Relaxed structures: CuWO4

In CuWO4, every Cu atom was replaced by Mn or Ni. Each began in the structure of CuWO4, and the atoms and the lattice relaxed within its symmetry.

MnWO4 (P-1), spin-polarized, not the ground state, relaxed in r2SCAN (doubtful: two programs disagree under PBEsol):
{"group": "P-1", "cell": {"a": 4.787, "b": 4.983, "c": 5.754, "alpha": 90.03, "beta": 90.04, "gamma": 91.05}, "sites": [["Mn", "2i", 0.0001, 0.7501, 0.6807], ["O", "2i", 0.2466, 0.1028, 0.6256], ["O", "2i", 0.2466, 0.6026, 0.3746], ["O", "2i", 0.2875, 0.0586, 0.1044], ["O", "2i", 0.2877, 0.5588, 0.8956], ["W", "2i", 0.4996, 0.75, 0.1803]]}

MnWO4 (started in P-1), spin-polarized, not the ground state, relaxed in PBEsol (doubtful: two programs disagree under PBEsol):
{"group": "P2/c", "cell": {"a": 4.732, "b": 5.713, "c": 4.966, "beta": 91.12}, "sites": [["Mn", "2f", 0.5, 0.3234, 0.25], ["O", "4g", 0.2151, 0.1062, 0.4374], ["O", "4g", 0.2575, 0.3755, 0.9], ["W", "2e", 0, 0.1781, 0.75]]}

NiWO4 (P-1), spin-polarized, not the ground state, relaxed in r2SCAN (doubtful: two programs disagree under PBEsol):
{"group": "P-1", "cell": {"a": 4.583, "b": 4.902, "c": 5.661, "alpha": 89.99, "beta": 89.99, "gamma": 89.84}, "sites": [["Ni", "2i", 0, 0.75, 0.3435], ["O", "2i", 0.241, 0.0952, 0.3781], ["O", "2i", 0.241, 0.5952, 0.6219], ["O", "2i", 0.2791, 0.069, 0.8912], ["O", "2i", 0.2792, 0.5691, 0.1088], ["W", "2i", 0.4999, 0.75, 0.8198]]}

NiWO4 (started in P-1), spin-polarized, not the ground state, relaxed in PBEsol (doubtful: two programs disagree under PBEsol):
{"group": "P2/c", "cell": {"a": 4.53, "b": 5.624, "c": 4.893, "beta": 90.13}, "sites": [["Ni", "2e", 0, 0.3474, 0.25], ["O", "4g", 0.2381, 0.3795, 0.9073], ["O", "4g", 0.2762, 0.11, 0.4279], ["W", "2f", 0.5, 0.1778, 0.75]]}

NiWO4 (P-1), spin-polarized, not the ground state, relaxed in HISS:
{"group": "P-1", "cell": {"a": 4.6, "b": 4.888, "c": 5.646, "alpha": 90.05, "beta": 90.09, "gamma": 90.05}, "sites": [["Ni", "2i", 0.0001, 0.7502, 0.6598], ["O", "2i", 0.2434, 0.5985, 0.3755], ["O", "2i", 0.2435, 0.0987, 0.6247], ["O", "2i", 0.283, 0.0669, 0.1079], ["O", "2i", 0.2833, 0.5673, 0.892], ["W", "2i", 0.4991, 0.75, 0.1798]]}

MnWO4 (P-1), held on the lattice of CuWO4, spin-polarized, relaxed in r2SCAN:
{"group": "P-1", "cell": {"a": 4.72, "b": 4.872, "c": 5.872, "alpha": 87.88, "beta": 82.14, "gamma": 87.04}, "sites": [["Mn", "2i", 0.03, 0.7744, 0.7003], ["O", "2i", 0.2385, 0.903, 0.3835], ["O", "2i", 0.2558, 0.4118, 0.6399], ["O", "2i", 0.2813, 0.4405, 0.1156], ["O", "2i", 0.2816, 0.9501, 0.9159], ["W", "2i", 0.4924, 0.26, 0.8216]]}

MnWO4 (P-1), held on the lattice of CuWO4, spin-polarized, relaxed in PBEsol:
{"group": "P-1", "cell": {"a": 4.693, "b": 4.866, "c": 5.875, "alpha": 87.43, "beta": 82.3, "gamma": 86.9}, "sites": [["Mn", "2i", 0.0329, 0.7728, 0.6973], ["O", "2i", 0.232, 0.9035, 0.3817], ["O", "2i", 0.2559, 0.4167, 0.6419], ["O", "2i", 0.278, 0.4366, 0.1162], ["O", "2i", 0.282, 0.9462, 0.9123], ["W", "2i", 0.496, 0.2605, 0.8247]]}

MnWO4 (P-1), held on the lattice of CuWO4, spin-polarized, relaxed in HSE06:
{"group": "P-1", "cell": {"a": 4.797, "b": 4.875, "c": 5.946, "alpha": 87.49, "beta": 80.41, "gamma": 86.2}, "sites": [["Mn", "2i", 0.0362, 0.7894, 0.7166], ["O", "2i", 0.2408, 0.9007, 0.386], ["O", "2i", 0.2634, 0.4184, 0.6542], ["O", "2i", 0.284, 0.9589, 0.9253], ["O", "2i", 0.2852, 0.4419, 0.1195], ["W", "2i", 0.498, 0.2634, 0.8228]]}

MnWO4 (P-1), held on the lattice of CuWO4, spin-polarized, relaxed in HISS:
{"group": "P-1", "cell": {"a": 4.736, "b": 4.854, "c": 5.872, "alpha": 87.81, "beta": 81.63, "gamma": 86.78}, "sites": [["Mn", "2i", 0.0324, 0.7808, 0.7089], ["O", "2i", 0.2431, 0.9005, 0.3844], ["O", "2i", 0.2603, 0.4101, 0.6464], ["O", "2i", 0.2841, 0.9549, 0.9222], ["O", "2i", 0.2854, 0.4427, 0.1159], ["W", "2i", 0.4954, 0.2607, 0.8218]]}
